Relaxed structures: Pd2In3

In Pd2In3, one In atom in 18 (6-fold site) was replaced by Cd or Pb. All runs used one cell of 30 atoms, in which the atoms and the lattice relaxed.

Pd2In3 (P-3m1), relaxed in HSE06:
{"group": "P-3m1", "cell": {"a": 4.551, "c": 5.577}, "sites": [["In", "1a", 0, 0, 0], ["In", "2d", "1/3", "2/3", 0.644], ["Pd", "2d", "1/3", "2/3", 0.1486]]}

Cd substituting for In (6-fold site) in Pd2In3 (P-3m1), 1 in 18, relaxed in r2SCAN:
{"group": "P-31m", "cell": {"a": 7.902, "c": 11.077}, "sites": [["Cd", "1a", 0, 0, 0], ["In", "1b", 0, 0, 0.5], ["In", "2c", "1/3", "2/3", 0], ["In", "2d", "1/3", "2/3", 0.5], ["In", "6k", 0, 0.3279, 0.8239], ["In", "6k", 0, 0.3359, 0.3222], ["Pd", "6k", 0, 0.3327, 0.575], ["Pd", "6k", 0, 0.3366, 0.0755]]}

Cd substituting for In (6-fold site) in Pd2In3 (P-3m1), 1 in 18, relaxed in PBEsol:
{"group": "P-31m", "cell": {"a": 7.856, "c": 10.998}, "sites": [["Cd", "1a", 0, 0, 0], ["In", "1b", 0, 0, 0.5], ["In", "2c", "1/3", "2/3", 0], ["In", "2d", "1/3", "2/3", 0.5], ["In", "6k", 0, 0.3274, 0.8236], ["In", "6k", 0, 0.3362, 0.3219], ["Pd", "6k", 0, 0.3326, 0.5744], ["Pd", "6k", 0, 0.3365, 0.0747]]}

Cd substituting for In (6-fold site) in Pd2In3 (P-3m1), 1 in 18, relaxed in HSE06:
{"group": "P-31m", "cell": {"a": 7.919, "c": 11.059}, "sites": [["Cd", "1a", 0, 0, 0], ["In", "1b", 0, 0, 0.5], ["In", "2c", "1/3", "2/3", 0], ["In", "2d", "1/3", "2/3", 0.5], ["In", "6k", 0, 0.3275, 0.824], ["In", "6k", 0, 0.3359, 0.3224], ["Pd", "6k", 0, 0.3328, 0.5745], ["Pd", "6k", 0, 0.3371, 0.0751]]}

Pb substituting for In (6-fold site) in Pd2In3 (P-3m1), 1 in 18, relaxed in r2SCAN:
{"group": "P-31m", "cell": {"a": 7.914, "c": 11.146}, "sites": [["In", "1b", 0, 0, 0.5], ["In", "2c", "1/3", "2/3", 0], ["In", "2d", "1/3", "2/3", 0.5], ["In", "6k", 0, 0.3305, 0.3233], ["In", "6k", 0, 0.336, 0.8204], ["Pb", "1a", 0, 0, 0], ["Pd", "6k", 0, 0.3343, 0.5739], ["Pd", "6k", 0, 0.3388, 0.0773]]}

Pb substituting for In (6-fold site) in Pd2In3 (P-3m1), 1 in 18, relaxed in PBEsol:
{"group": "P-31m", "cell": {"a": 7.87, "c": 11.071}, "sites": [["In", "1b", 0, 0, 0.5], ["In", "2c", "1/3", "2/3", 0], ["In", "2d", "1/3", "2/3", 0.5], ["In", "6k", 0, 0.3302, 0.3229], ["In", "6k", 0, 0.3362, 0.8202], ["Pb", "1a", 0, 0, 0], ["Pd", "6k", 0, 0.3344, 0.5731], ["Pd", "6k", 0, 0.3383, 0.0763]]}

Pb substituting for In (6-fold site) in Pd2In3 (P-3m1), 1 in 18, relaxed in HSE06:
{"group": "P-31m", "cell": {"a": 7.918, "c": 11.151}, "sites": [["In", "1b", 0, 0, 0.5], ["In", "2c", "1/3", "2/3", 0], ["In", "2d", "1/3", "2/3", 0.5], ["In", "6k", 0, 0.3299, 0.323], ["In", "6k", 0, 0.3367, 0.8202], ["Pb", "1a", 0, 0, 0], ["Pd", "6k", 0, 0.3343, 0.5733], ["Pd", "6k", 0, 0.3378, 0.0762]]}
